Relaxed structures: YNbO4

In YNbO4, a fraction x of the Nb atoms was replaced by Ta. Every composition used one cell of 12 atoms with 2 of these sites, and the atoms and the lattice relaxed.

Y2TaNbO8 (P-1), relaxed in PBE (VASP):
{"group": "P-1", "cell": {"a": 4.996, "b": 5.823, "c": 5.887, "alpha": 69.35, "beta": 89.96, "gamma": 89.95}, "sites": [["Nb", "1a", 0, 0, 0], ["O", "2i", 0.1601, 0.1188, 0.6779], ["O", "2i", 0.2139, 0.6835, 0.1216], ["O", "2i", 0.2862, 0.1842, 0.1221], ["O", "2i", 0.3391, 0.6197, 0.6755], ["Ta", "1e", 0.5, 0.5, 0], ["Y", "1f", 0.5, 0, 0.5], ["Y", "1g", 0, 0.5, 0.5]]}
